Fe2Co4PdPt5 (Cm)

Fe2Co4PdPt5 was built from FeCo2Pd3 (P3m1; itself made from Co by substitution) by replacing 83.3% of the Pd by Pt in an ordered pattern.

PBEsol: plane-wave DFT, gave the structure
SevenNet-l3i5: machine-learned potential, relaxed for itself

Computing times, on virtual CPUs of a shared AMD EPYC server
Method | k-points | One run
PBEsol | 17×17×17 | 8.8 min on 16 CPUs
SevenNet-l3i5 | n/a | under 1 s on 1 CPU
One run is the wall time to compute the 12-atom cell from scratch, at fixed geometry with those k-points, plus any analysis of its bands, orbitals and charges, which differs between methods.

A machine-learned potential finds that this structure, once disturbed, distorts and gains at least 7 meV per atom. The density of states is a broadened average over interpolated bands, and can be 20% or more from the value at the Fermi level itself. Bulk Fe2Co4PdPt5 was computed with parallel spins. At its relaxed geometry under PBEsol, the lower of two antiparallel starts ends within 15 meV per magnetic atom, so the true order is left open. The k-mesh alone changes the proportions of a cell here by 1.1%, so axial ratios and single lattice constants are uncertain by about that much.

The crystal is monoclinic (Cm). Its primitive cell in fractional coordinates:
a, b, c = 2.675, 4.651, 12.967 Å; α, β, γ = 99.79°, 95.92°, 90°
Fe 0.9233 0.2419 0.8466
Fe 0.4233 0.743 0.8467
Co 0.9964 0.0136 0.9929
Co 0.4962 0.5109 0.9924
Co 0.6639 0.9981 0.3278
Co 0.1643 0.5001 0.3286
Pt 0.3399 0.0004 0.6798
Pt 0.8403 0.5012 0.6806
Pt 0.7448 0.7438 0.4897
Pt 0.0808 0.7511 0.1616
Pt 0.581 0.2513 0.162
Pd 0.2457 0.2446 0.4915

Property | PBEsol | SevenNet-l3i5
Formation energy (eV/atom) | −0.009 | 0.056
Spin moment per atom (μB) | 1.21 | n/a
Volume per atom (Å³) | 13.18 | 13.46
Density of states within 0.4 eV of E_F (states/eV per atom) | 1.09 | n/a

It has no band gap in PBEsol, and the states at the Fermi level are mainly Co d and Pt d.

At 0 K, SevenNet-l3i5 finds no imaginary vibration at the zone centre.